Relaxed structures: Sn4S7Se

In Sn4S7Se, one S atom in 14 (site 2 of 3) was replaced by P, Cl or As. All runs used one cell of 24 atoms, in which the atoms and the lattice relaxed.

Sn4S7Se (R3m), relaxed in LDA (VASP):
{"group": "R3m", "cell": {"a": 7.326, "c": 17.715}, "sites": [["S", "3a", 0, 0, 0.625], ["S", "9b", 0.0045, 0.5022, 0.1264], ["S", "9b", 0.1694, 0.3387, 0.9586], ["Se", "3a", 0, 0, 0.1172], ["Sn", "3a", 0, 0, 0.376], ["Sn", "9b", 0.1674, 0.3348, 0.2089]]}

P substituting for S (site 2 of 3) in Sn4S7Se (R3m), 1 in 14, spin-polarized, relaxed in LDA (VASP):
{"group": "R3m", "cell": {"a": 7.358, "c": 35.2}, "sites": [["P", "3a", 0, 0, 0.3141], ["S", "3a", 0, 0, 0.8125], ["S", "9b", 0.0039, 0.5019, 0.313], ["S", "9b", 0.0065, 0.5032, 0.8125], ["S", "9b", 0.168, 0.336, 0.8954], ["S", "9b", 0.1693, 0.3386, 0.3961], ["Se", "3a", 0, 0, 0.0582], ["Se", "3a", 0, 0, 0.5598], ["Sn", "3a", 0, 0, 0.1884], ["Sn", "3a", 0, 0, 0.6873], ["Sn", "9b", 0.0009, 0.5005, 0.4376], ["Sn", "9b", 0.0043, 0.5022, 0.9386]]}

Cl substituting for S (site 2 of 3) in Sn4S7Se (R3m), 1 in 14, relaxed in LDA (VASP):
{"group": "R3m", "cell": {"a": 7.353, "c": 35.245}, "sites": [["Cl", "3a", 0, 0, 0.6845], ["S", "3a", 0, 0, 0.1868], ["S", "9b", 0.0028, 0.5014, 0.9369], ["S", "9b", 0.0054, 0.5027, 0.4356], ["S", "9b", 0.1686, 0.3373, 0.5202], ["S", "9b", 0.1688, 0.3377, 0.0207], ["Se", "3a", 0, 0, 0.4453], ["Se", "3a", 0, 0, 0.9416], ["Sn", "3a", 0, 0, 0.3111], ["Sn", "3a", 0, 0, 0.8126], ["Sn", "9b", 0.013, 0.5065, 0.0639], ["Sn", "9b", 0.1676, 0.3352, 0.8954]]}

As substituting for S (site 2 of 3) in Sn4S7Se (R3m), 1 in 14, spin-polarized, relaxed in LDA (VASP):
{"group": "R3m", "cell": {"a": 7.314, "c": 35.585}, "sites": [["As", "3a", 0, 0, 0.3203], ["S", "3a", 0, 0, 0.8121], ["S", "9b", 0.0024, 0.5012, 0.3127], ["S", "9b", 0.0047, 0.5023, 0.8122], ["S", "9b", 0.1675, 0.335, 0.8951], ["S", "9b", 0.1693, 0.3386, 0.3961], ["Se", "3a", 0, 0, 0.0587], ["Se", "3a", 0, 0, 0.5599], ["Sn", "3a", 0, 0, 0.1876], ["Sn", "3a", 0, 0, 0.6871], ["Sn", "9b", 0.0013, 0.5006, 0.4376], ["Sn", "9b", 0.007, 0.5035, 0.9378]]}
